Relaxed structures: LaFeO3

In LaFeO3, the spins of the Fe atoms were started parallel, alternating in sign from one plane of Fe to the next, or absent. Indices refer to the conventional cell of the ordered crystal (R-3c). The atoms, the lattice and the sizes of the moments relaxed in each state.

LaFeO3 (R-3c), spins ferromagnetic, relaxed in PBE (GPAW):
{"group": "R-3c", "cell": {"a": 5.567, "c": 13.337}, "sites": [["Fe", "6b", 0, 0, 0], ["La", "6a", 0, 0, 0.25], ["O", "18e", 0, 0.4397, 0.25]]}

LaFeO3 (R-3c), spins ferromagnetic, relaxed in optB86b-vdW (VASP):
{"group": "R-3c", "cell": {"a": 5.475, "c": 13.166}, "sites": [["Fe", "6b", 0, 0, 0], ["La", "6a", 0, 0, 0.25], ["O", "18e", 0, 0.4504, 0.25]]}

LaFeO3 (R-3c), spins ferromagnetic, relaxed in SCAN (VASP) (doubtful):
{"group": "R-3c", "cell": {"a": 5.581, "c": 13.394}, "sites": [["Fe", "6b", 0, 0, 0], ["La", "6a", 0, 0, 0.25], ["O", "18e", 0, 0.4286, 0.25]]}

LaFeO3 (R-3c), spins alternating (0001) planes, relaxed in PBE (GPAW) (doubtful: the result may have an error that comes from the set-up or the analysis):
{"group": "R-3c", "cell": {"a": 5.638, "c": 13.504}, "sites": [["Fe", "6b", 0, 0, 0], ["La", "6a", 0, 0, 0.25], ["O", "18e", 0, 0.4253, 0.75]]}

LaFeO3 (R-3c), spins alternating (0001) planes, relaxed in optB86b-vdW (VASP) (doubtful: the result may have an error that comes from the set-up or the analysis):
{"group": "R-3c", "cell": {"a": 5.585, "c": 13.347}, "sites": [["Fe", "6b", 0, 0, 0], ["La", "6a", 0, 0, 0.25], ["O", "18e", 0, 0.4292, 0.75]]}

LaFeO3 (R-3c), no spin, relaxed in PBE (GPAW):
{"group": "R-3c", "cell": {"a": 5.491, "c": 13.07}, "sites": [["Fe", "6b", 0, 0, 0], ["La", "6a", 0, 0, 0.25], ["O", "18e", 0, 0.4379, 0.25]]}

LaFeO3 (R-3c), no spin, relaxed in optB86b-vdW (VASP):
{"group": "R-3c", "cell": {"a": 5.438, "c": 12.962}, "sites": [["Fe", "6b", 0, 0, 0], ["La", "6a", 0, 0, 0.25], ["O", "18e", 0, 0.4423, 0.25]]}

LaFeO3 (R-3c), no spin, relaxed in SCAN (VASP):
{"group": "R-3c", "cell": {"a": 5.417, "c": 13.016}, "sites": [["Fe", "6b", 0, 0, 0], ["La", "6a", 0, 0, 0.25], ["O", "18e", 0, 0.4454, 0.75]]}
